Relaxed structures: InAlAsSb

Biaxial strain was applied to InAlAsSb in the (100) plane. Positive strain is tensile. Indices refer to the conventional cell of the ordered crystal (Pmm2). On the tetragonal axes of the simpler crystal in which As and Sb aren't told apart, (100) is of the type {100}. The atoms and the rest of the lattice relaxed, so that the only stress is the imposed one.

InAlAsSb (Pmm2), -0.75% biaxial strain in the (100) plane, relaxed in PBE (VASP):
{"group": "Pmm2", "cell": {"a": 4.368, "b": 4.375, "c": 6.146}, "sites": [["Al", "1a", 0, 0, 0.0182], ["As", "1b", 0, 0.5, 0.2297], ["In", "1d", 0.5, 0.5, 0.4828], ["Sb", "1c", 0.5, 0, 0.7693]]}

InAlAsSb (Pmm2), +0.75% biaxial strain in the (100) plane, relaxed in PBE (VASP):
{"group": "Pmm2", "cell": {"a": 4.332, "b": 4.434, "c": 6.238}, "sites": [["Al", "1a", 0, 0, 0.9838], ["As", "1c", 0.5, 0, 0.7681], ["In", "1d", 0.5, 0.5, 0.5192], ["Sb", "1b", 0, 0.5, 0.2289]]}

InAlAsSb (Pmm2), +1.5% biaxial strain in the (100) plane, relaxed in PBE (VASP):
{"group": "Pmm2", "cell": {"a": 4.313, "b": 4.467, "c": 6.285}, "sites": [["Al", "1a", 0, 0, 0.9846], ["As", "1c", 0.5, 0, 0.7672], ["In", "1d", 0.5, 0.5, 0.5199], ["Sb", "1b", 0, 0.5, 0.2282]]}

InAlAsSb (Pmm2), +1.5% biaxial strain in the (100) plane, other dimensions held, relaxed in PBE (VASP):
{"group": "Pmm2", "cell": {"a": 4.353, "b": 4.467, "c": 6.285}, "sites": [["Al", "1a", 0, 0, 0.9841], ["As", "1c", 0.5, 0, 0.7678], ["In", "1d", 0.5, 0.5, 0.5192], ["Sb", "1b", 0, 0.5, 0.2289]]}
